Relaxed structures: InGaTe

Films of InGaTe with (11-20) faces were cut to different thicknesses. Each has the bulk's composition, and bare surfaces. The in-plane lattice was held at the bulk's, and all atoms relaxed.

InGaTe (P3m1), relaxed in PBEsol (VASP):
{"group": "P3m1", "cell": {"a": 4.13, "c": 5.331}, "sites": [["Ga", "1b", "1/3", "2/3", 0.3285], ["In", "1a", 0, 0, 0.0047], ["Te", "1c", "2/3", "1/3", 0.6287]]}

The (11-20) surface of InGaTe (P3m1), 4.2 Å film, relaxed in r2SCAN (VASP):
6
Lattice="5.3241 0 0 0 7.3231 0 0 0 15.0811" pbc="T T F"
In 0.085 3.086 6.379
Te 1.893 6.68 6.385
Ga 3.549 1.219 7.494
Ga 3.549 4.88 7.587
Te 1.893 3.019 8.696
In 0.085 6.747 8.702

The (11-20) surface of InGaTe (P3m1), 4.2 Å film, relaxed in PBEsol (VASP):
6
Lattice="5.3307 0 0 0 7.1535 0 0 0 15.0811" pbc="T T F"
In 0.176 3.327 6.386
Te 1.819 6.252 6.351
Ga 3.539 1.151 7.223
Ga 3.539 4.728 7.858
Te 1.819 2.675 8.73
In 0.176 6.904 8.696

The (11-20) surface of InGaTe (P3m1), 6.2 Å film, relaxed in r2SCAN (VASP):
9
Lattice="5.3241 0 0 0 7.3231 0 0 0 17.1621" pbc="T T F"
Te 2.01 6.097 6.424
In 5.112 3.781 6.575
Ga 3.672 1.039 6.776
Te 1.931 2.432 8.581
Ga 3.441 5.18 8.581
In 0.267 7.17 8.581
Ga 3.672 1.039 10.386
In 5.112 3.781 10.587
Te 2.01 6.097 10.738

The (11-20) surface of InGaTe (P3m1), 6.2 Å film, relaxed in PBEsol (VASP):
9
Lattice="5.3307 0 0 0 7.1535 0 0 0 17.1621" pbc="T T F"
Te 1.996 5.952 6.407
In 5.113 3.719 6.655
Ga 3.724 1.027 6.823
Te 1.945 2.404 8.581
Ga 3.378 5.016 8.581
In 0.273 6.951 8.581
Ga 3.724 1.027 10.339
In 5.113 3.719 10.507
Te 1.996 5.952 10.755

The (11-20) surface of InGaTe (P3m1), 8.3 Å film, relaxed in r2SCAN (VASP):
12
Lattice="5.3241 0 0 0 7.3231 0 0 0 19.2432" pbc="T T F"
Te 2.036 6.085 6.366
In 5.106 3.816 6.499
Ga 3.646 1.029 6.595
Te 1.976 2.439 8.545
In 0.143 7.21 8.475
Ga 3.47 5.052 8.562
Ga 3.47 1.391 10.682
Te 1.976 6.1 10.698
In 0.143 3.548 10.768
Ga 3.646 4.691 12.648
In 5.106 0.154 12.744
Te 2.036 2.424 12.878

The (11-20) surface of InGaTe (P3m1), 8.3 Å film, relaxed in PBEsol (VASP):
12
Lattice="5.3307 0 0 0 7.1535 0 0 0 19.2432" pbc="T T F"
Te 2.061 5.918 6.434
In 5.003 3.82 6.536
Ga 3.745 0.99 6.646
Te 1.961 2.403 8.467
In 0.165 7.003 8.554
Ga 3.463 4.903 8.694
Ga 3.463 1.326 10.549
In 0.165 3.426 10.689
Te 1.961 5.98 10.776
Ga 3.745 4.567 12.597
In 5.003 0.243 12.708
Te 2.061 2.341 12.809

The (11-20) surface of InGaTe (P3m1), 10.4 Å film, relaxed in r2SCAN (VASP):
15
Lattice="5.3241 0 0 0 7.3231 0 0 0 21.3242" pbc="T T F"
Te 2.01 6.126 6.358
In 5.185 3.668 6.474
Ga 3.611 1.068 6.672
Ga 3.516 5.046 8.432
Te 1.938 2.463 8.501
In 0.16 7.249 8.451
Ga 3.558 1.2 10.662
In 5.221 3.713 10.662
Te 1.988 6.093 10.662
Te 1.938 2.463 12.823
Ga 3.516 5.046 12.893
In 0.16 7.249 12.874
Ga 3.611 1.068 14.652
In 5.185 3.668 14.85
Te 2.01 6.126 14.966

The (11-20) surface of InGaTe (P3m1), 10.4 Å film, relaxed in PBEsol (VASP):
15
Lattice="5.3307 0 0 0 7.1535 0 0 0 21.3242" pbc="T T F"
Te 1.974 5.951 6.389
Ga 3.643 1.059 6.71
In 5.209 3.618 6.65
Ga 3.467 4.93 8.491
In 0.146 7.062 8.492
Te 1.991 2.41 8.561
Ga 3.626 1.146 10.662
In 5.226 3.627 10.662
Te 1.95 5.971 10.662
Te 1.991 2.41 12.763
Ga 3.467 4.93 12.833
In 0.146 7.062 12.832
Ga 3.643 1.059 14.614
In 5.209 3.618 14.674
Te 1.974 5.951 14.935
